Relaxed structures: Pt2NiAg3

In Pt2NiAg3, every Pt atom was replaced by Al, Rh or Ir. Each began in the structure of Pt2NiAg3, and the atoms and the lattice relaxed within its symmetry.

Al2NiAg3 (C2/m), unstable to distortion according to a learned potential, relaxed in PBEsol:
{"group": "C2/m", "cell": {"a": 9.473, "b": 3.009, "c": 6.774, "beta": 109.11}, "sites": [["Ag", "2b", 0, 0.5, 0], ["Ag", "4i", 0.1692, 0, 0.3325], ["Al", "4i", 0.1431, 0, 0.7872], ["Ni", "2d", 0, 0.5, 0.5]]}

Al2NiAg3 (C2/m), unstable to distortion according to a learned potential, relaxed in r2SCAN+rVV10:
{"group": "C2/m", "cell": {"a": 9.502, "b": 2.982, "c": 6.874, "beta": 110.04}, "sites": [["Ag", "2b", 0, 0.5, 0], ["Ag", "4i", 0.1678, 0, 0.334], ["Al", "4i", 0.1462, 0, 0.7917], ["Ni", "2d", 0, 0.5, 0.5]]}

Al2NiAg3 (C2/m), unstable to distortion according to a learned potential, relaxed in HSE06 (doubtful: it relaxed to a cell whose proportions differ from the given one's by over 8%):
{"group": "C2/m", "cell": {"a": 9.82, "b": 3.125, "c": 6.431, "beta": 107.24}, "sites": [["Ag", "2b", 0, 0.5, 0], ["Ag", "4i", 0.1718, 0, 0.3277], ["Al", "4i", 0.1371, 0, 0.7775], ["Ni", "2d", 0, 0.5, 0.5]]}

Rh2NiAg3 (C2/m), spin-polarized, relaxed in PBEsol:
{"group": "C2/m", "cell": {"a": 9.271, "b": 2.722, "c": 7.645, "beta": 115.61}, "sites": [["Ag", "2b", 0, 0.5, 0], ["Ag", "4i", 0.1614, 0, 0.3377], ["Ni", "2d", 0, 0.5, 0.5], ["Rh", "4i", 0.1686, 0, 0.8297]]}

Rh2NiAg3 (C2/m), spin-polarized, relaxed in r2SCAN+rVV10:
{"group": "C2/m", "cell": {"a": 9.384, "b": 2.738, "c": 7.684, "beta": 116.02}, "sites": [["Ag", "2b", 0, 0.5, 0], ["Ag", "4i", 0.1621, 0, 0.3369], ["Ni", "2d", 0, 0.5, 0.5], ["Rh", "4i", 0.1665, 0, 0.8269]]}

Rh2NiAg3 (C2/m), spin-polarized, relaxed in HSE06:
{"group": "C2/m", "cell": {"a": 9.631, "b": 2.748, "c": 7.779, "beta": 116.12}, "sites": [["Ag", "2b", 0, 0.5, 0], ["Ag", "4i", 0.1609, 0, 0.3356], ["Ni", "2d", 0, 0.5, 0.5], ["Rh", "4i", 0.1688, 0, 0.828]]}

Ir2NiAg3 (C2/m), relaxed in PBEsol:
{"group": "C2/m", "cell": {"a": 9.428, "b": 2.71, "c": 7.629, "beta": 115.91}, "sites": [["Ag", "2b", 0, 0.5, 0], ["Ag", "4i", 0.16, 0, 0.3381], ["Ir", "4i", 0.1703, 0, 0.8317], ["Ni", "2d", 0, 0.5, 0.5]]}

Ir2NiAg3 (C2/m), relaxed in r2SCAN+rVV10:
{"group": "C2/m", "cell": {"a": 9.527, "b": 2.71, "c": 7.609, "beta": 115.87}, "sites": [["Ag", "2b", 0, 0.5, 0], ["Ag", "4i", 0.1584, 0, 0.3388], ["Ir", "4i", 0.171, 0, 0.8306], ["Ni", "2d", 0, 0.5, 0.5]]}

Ir2NiAg3 (C2/m), relaxed in HSE06:
{"group": "C2/m", "cell": {"a": 9.712, "b": 2.712, "c": 7.57, "beta": 115.71}, "sites": [["Ag", "2b", 0, 0.5, 0], ["Ag", "4i", 0.1566, 0, 0.3387], ["Ir", "4i", 0.1732, 0, 0.8331], ["Ni", "2d", 0, 0.5, 0.5]]}
